Monoclinic TaMoV2GeSi from first principles

TaMoV2GeSi was derived from Ta2V2GeSi (P4mm) by making a 2 + 2 superlattice of Ta and Zr (100) planes, then replacing Zr by Mo.

Method
VASP relaxed the cell in r2SCAN, with PBE PAW potentials (Si, V_sv, Ge_d, Mo_sv, Ta_pv), a 500 eV cutoff, Gaussian smearing of 0.1 eV. A copy was also relaxed with PBEsol (Quantum ESPRESSO) and the machine-learned potential PET-OMat-S.

Computing times, on virtual CPUs of a shared Intel Xeon server
Method | k-points | One run
r2SCAN (VASP) | 10×5×5 | not given
r2SCAN (GPAW) | 10×5×5 | 7.6 min on 8 CPUs
PBEsol (Quantum ESPRESSO) | 10×5×5 | not given
PET-OMat-S | n/a | under 1 s on 1 CPU
One run is the wall time to compute the 12-atom cell from scratch, at fixed geometry with those k-points, plus any analysis of its bands, orbitals and charges, which differs between methods.

The density of states is a broadened average over interpolated bands, and can be 20% or more from the value at the Fermi level itself.

Structure
The crystal is monoclinic (Pm). Its primitive cell in POSCAR format:
TaMoV2GeSi
1.0
3.3009 0 0
0 6.911 -0.0252
0 -0.0255 7.6257
Si V Ge Mo Ta
2 4 2 2 2
Direct
0.5 0.0856 0.244
0.5 0.1049 0.7548
0 0.3598 0.2478
0 0.3688 0.7523
0.5 0.3465 0.0018
0.5 0.3368 0.4977
0 0.6299 0.0057
0 0.6099 0.4958
0 0.0095 0.9878
0.5 0.7157 0.2606
0 0.9975 0.5102
0.5 0.7244 0.7416

Properties
Formation energy (eV/atom): r2SCAN gives −0.423, PBEsol gives −0.435, PET-OMat-S gives −0.380
Volume per atom (Å³): r2SCAN gives 14.50, PBEsol gives 14.20, PET-OMat-S gives 14.72
Bulk modulus (GPa): PET-OMat-S gives 191
Density of states within 0.4 eV of E_F (states/eV per atom): r2SCAN gives 0.52, PBEsol gives 0.60

It has no band gap in r2SCAN, and the states at the Fermi level are mainly V d and Mo d.

Stability
At 0 K, PET-OMat-S finds no imaginary vibration in a supercell of 24 atoms.